Relaxed structures: Hf6CrSn2

In Hf6CrSn2, a fraction x of the Sn atoms was replaced by Pb. Every composition used one cell of 9 atoms with 2 of these sites, and the atoms and the lattice relaxed.

Hf6CrSn2 (P-62m), relaxed in OFR2 (VASP):
{"group": "P-62m", "cell": {"a": 7.847, "c": 3.45}, "sites": [["Cr", "1a", 0, 0, 0], ["Hf", "3f", 0, 0.6218, 0], ["Hf", "3g", 0, 0.2455, 0.5], ["Sn", "2d", "1/3", "2/3", 0.5]]}

Hf6CrSnPb (P-6), relaxed in PBEsol (VASP):
{"group": "P-6", "cell": {"a": 7.909, "c": 3.433}, "sites": [["Cr", "1a", 0, 0, 0], ["Hf", "3j", 0.0075, 0.6318, 0], ["Hf", "3k", 0.0004, 0.245, 0.5], ["Pb", "1f", "2/3", "1/3", 0.5], ["Sn", "1d", "1/3", "2/3", 0.5]]}

Hf6CrSnPb (P-6), relaxed in OFR2 (VASP):
{"group": "P-6", "cell": {"a": 7.913, "c": 3.442}, "sites": [["Cr", "1a", 0, 0, 0], ["Hf", "3j", 0.0074, 0.6313, 0], ["Hf", "3k", 0.0004, 0.2449, 0.5], ["Pb", "1f", "2/3", "1/3", 0.5], ["Sn", "1d", "1/3", "2/3", 0.5]]}

Hf6CrPb2 (P-62m), relaxed in PBEsol (VASP):
{"group": "P-62m", "cell": {"a": 7.972, "c": 3.433}, "sites": [["Cr", "1a", 0, 0, 0], ["Hf", "3f", 0, 0.6338, 0], ["Hf", "3g", 0, 0.2436, 0.5], ["Pb", "2d", "1/3", "2/3", 0.5]]}

Hf6CrPb2 (P-62m), relaxed in OFR2 (VASP):
{"group": "P-62m", "cell": {"a": 7.972, "c": 3.44}, "sites": [["Cr", "1a", 0, 0, 0], ["Hf", "3f", 0, 0.6327, 0], ["Hf", "3g", 0, 0.2435, 0.5], ["Pb", "2d", "1/3", "2/3", 0.5]]}
